CsK2ScV2O8 (P-3m1)

This crystal was derived from Cs3ScV2O8 (P-3m1; itself made from K3ScV2O8 by substitution) by replacing 66.7% of the Cs by K in an ordered pattern.

How was it computed?
VASP relaxed the cell in PBE, with PBE PAW potentials (O, K_sv, Sc_sv, V_sv, Cs_sv), a 520 eV cutoff, Gaussian smearing of 0.02 eV. A copy was also relaxed with the machine-learned potential CHGNet 0.3.0.

Computing times, on virtual CPUs of a shared server
Method | k-points | One run
PBE (VASP) | 5×5×3 | 3.2 min on 2 CPUs
CHGNet 0.3.0 | n/a | under 1 s on 1 CPU
One run is the wall time to compute the 14-atom cell from scratch, at fixed geometry with those k-points, plus any analysis of its bands, orbitals and charges, which differs between methods.

What does the calculation predict?
Property | PBE | CHGNet 0.3.0
Band gap (eV) | 3.06 | n/a
Formation energy (eV/atom) | −2.595 | n/a
Volume per atom (Å³) | 16.72 | 16.96
Bulk modulus (GPa) | n/a | 44
Harmonic-mean electron mass (m_e) | 1.305 | n/a

In PBE the gap is indirect; the valence edge is mainly O p; the conduction edge is mainly V d and Sc d.

What is known of its stability?
At 0 K, CHGNet 0.3.0 finds it unstable, with imaginary vibration at the zone centre (down to 27i cm⁻¹). Its PBE energy of mixing from Cs3ScV2O8 and K3ScV2O8 in the P-3m1 structure is −20 meV/atom.

Where are the atoms?
data_CsK2ScV2O8
_symmetry_space_group_name_H-M 'P-3m1'
_symmetry_Int_Tables_number 164
_cell_length_a 5.867
_cell_length_b 5.867
_cell_length_c 7.853
_cell_angle_alpha 90
_cell_angle_beta 90
_cell_angle_gamma 120
loop_
_atom_site_label
_atom_site_fract_x
_atom_site_fract_y
_atom_site_fract_z
O1 0.3333 0.6667 0.0561
O2 0.1713 0.3426 0.3436
Sc1 0 0 0.5
V1 0.3333 0.6667 0.2689
K1 0.6667 0.3333 0.2941
Cs1 0 0 0